Relaxed structures: La6SbBi5

In La6SbBi5, a fraction x of the Bi atoms was replaced by As. Every composition used one cell of 12 atoms with 5 of these sites, and the atoms and the lattice relaxed.

La6SbBi5 (C2/m), relaxed in PBEsol (VASP):
{"group": "C2/m", "cell": {"a": 8.007, "b": 13.861, "c": 8.006, "beta": 109.45}, "sites": [["Bi", "2a", 0, 0, 0], ["Bi", "4g", 0, 0.3323, 0], ["Bi", "4h", 0, 0.1665, 0.5], ["La", "4i", 0.2474, 0.5, 0.2512], ["La", "8j", 0.2479, 0.3348, 0.7482], ["Sb", "2d", 0, 0.5, 0.5]]}
